Relaxed structures: Ga2S2Te

Biaxial strain was applied to Ga2S2Te in the (001) plane. Positive strain is tensile. Indices refer to the conventional cell of the ordered crystal (I41md). The atoms and the rest of the lattice relaxed, so that the only stress is the imposed one.

Ga2S2Te (I41md), +0.8% biaxial strain in the (001) plane, relaxed in PBEsol (VASP):
{"group": "I4_1md", "cell": {"a": 7.113, "c": 10.046}, "sites": [["Ga", "8b", 0, 0.2221, 0.1603], ["S", "8b", 0, 0.2587, 0.3868], ["Te", "4a", 0, 0, 0.7474]]}

Ga2S2Te (I41md), +1.6% biaxial strain in the (001) plane, relaxed in PBEsol (VASP):
{"group": "I4_1md", "cell": {"a": 7.169, "c": 10.008}, "sites": [["Ga", "8b", 0, 0.2216, 0.1598], ["S", "8b", 0, 0.2609, 0.3872], ["Te", "4a", 0, 0, 0.7477]]}

Ga2S2Te (I41md), +2.4% biaxial strain in the (001) plane, other dimensions held, relaxed in PBEsol (VASP):
{"group": "I4_1md", "cell": {"a": 7.226, "c": 10.088}, "sites": [["Ga", "8b", 0, 0.2213, 0.1598], ["S", "8b", 0, 0.2631, 0.3858], ["Te", "4a", 0, 0, 0.7504]]}
